Relaxed structures: W2Si3Ge

In W2Si3Ge, every W atom was replaced by V, Mo or Ta. Each began in the structure of W2Si3Ge, and the atoms and the lattice relaxed within its symmetry.

V2Si3Ge (Amm2), relaxed in PBEsol (GPAW):
{"group": "Amm2", "cell": {"a": 4.458, "b": 4.46, "c": 7.871}, "sites": [["Ge", "2a", 0, 0, 0.3359], ["Si", "2a", 0, 0, 0.6653], ["Si", "2b", 0.5, 0, 0.1604], ["Si", "2b", 0.5, 0, 0.8357], ["V", "2a", 0, 0, 0.9999], ["V", "2b", 0.5, 0, 0.5027]]}

V2Si3Ge (Amm2), relaxed in AM05 (VASP):
{"group": "Amm2", "cell": {"a": 4.437, "b": 4.44, "c": 7.855}, "sites": [["Ge", "2a", 0, 0, 0.3358], ["Si", "2a", 0, 0, 0.6654], ["Si", "2b", 0.5, 0, 0.1603], ["Si", "2b", 0.5, 0, 0.8356], ["V", "2a", 0, 0, 0], ["V", "2b", 0.5, 0, 0.5029]]}

Mo2Si3Ge (Amm2), relaxed in AM05 (VASP):
{"group": "Amm2", "cell": {"a": 4.539, "b": 4.541, "c": 7.904}, "sites": [["Ge", "2a", 0, 0, 0.334], ["Mo", "2a", 0, 0, 0.9996], ["Mo", "2b", 0.5, 0, 0.5038], ["Si", "2a", 0, 0, 0.665], ["Si", "2b", 0.5, 0, 0.1619], ["Si", "2b", 0.5, 0, 0.8357]]}

Ta2Si3Ge (Amm2), relaxed in AM05 (VASP):
{"group": "Amm2", "cell": {"a": 4.63, "b": 4.63, "c": 8.223}, "sites": [["Ge", "2a", 0, 0, 0.6688], ["Si", "2a", 0, 0, 0.3318], ["Si", "2b", 0.5, 0, 0.1672], ["Si", "2b", 0.5, 0, 0.8346], ["Ta", "2a", 0, 0, 0.0001], ["Ta", "2b", 0.5, 0, 0.4975]]}

V2Si3Ge (Amm2), held on the lattice of W2Si3Ge, relaxed in PBEsol (GPAW):
{"group": "Amm2", "cell": {"a": 4.571, "b": 4.574, "c": 7.917}, "sites": [["Ge", "2a", 0, 0, 0.6641], ["Si", "2a", 0, 0, 0.3346], ["Si", "2b", 0.5, 0, 0.1641], ["Si", "2b", 0.5, 0, 0.8398], ["V", "2a", 0, 0, 0.0001], ["V", "2b", 0.5, 0, 0.4973]]}

V2Si3Ge (Amm2), held on the lattice of W2Si3Ge, relaxed in AM05 (VASP):
{"group": "Amm2", "cell": {"a": 4.551, "b": 4.554, "c": 7.893}, "sites": [["Ge", "2a", 0, 0, 0.3358], ["Si", "2a", 0, 0, 0.6656], ["Si", "2b", 0.5, 0, 0.1602], ["Si", "2b", 0.5, 0, 0.8357], ["V", "2a", 0, 0, 0.9999], ["V", "2b", 0.5, 0, 0.5028]]}
